Relaxed structures: Na2LiGa3S3Se3

The Na and Li atoms of Na2LiGa3S3Se3 were arranged in different patterns on the sites that they share. All patterns used one cell of 24 atoms with 6 of these sites, and the atoms and the lattice relaxed.

Na2LiGa3S3Se3 (P31m), P31m order with 67% unlike pairs, relaxed in PBE (VASP):
{"group": "P31m", "cell": {"a": 6.435, "c": 6.73}, "sites": [["Ga", "1a", 0, 0, 0.9915], ["Ga", "2b", "1/3", "2/3", 0.9902], ["Li", "1a", 0, 0, 0.5432], ["Na", "2b", "1/3", "2/3", 0.5075], ["S", "3c", 0, 0.3284, 0.7838], ["Se", "3c", 0, 0.6699, 0.2061]]}

Na2LiGa3S3Se3 (P31m), P31m order with 33% unlike pairs, relaxed in PBE (VASP):
{"group": "P31m", "cell": {"a": 6.433, "c": 13.38}, "sites": [["Ga", "1a", 0, 0, 0.4834], ["Ga", "1a", 0, 0, 0.9989], ["Ga", "2b", "1/3", "2/3", 0.4819], ["Ga", "2b", "1/3", "2/3", 0.9966], ["Li", "2b", "1/3", "2/3", 0.2521], ["Na", "1a", 0, 0, 0.248], ["Na", "1a", 0, 0, 0.7505], ["Na", "2b", "1/3", "2/3", 0.7502], ["S", "3c", 0, 0.3316, 0.895], ["S", "3c", 0, 0.3405, 0.3789], ["Se", "3c", 0, 0.6597, 0.1072], ["Se", "3c", 0, 0.6678, 0.5913]]}
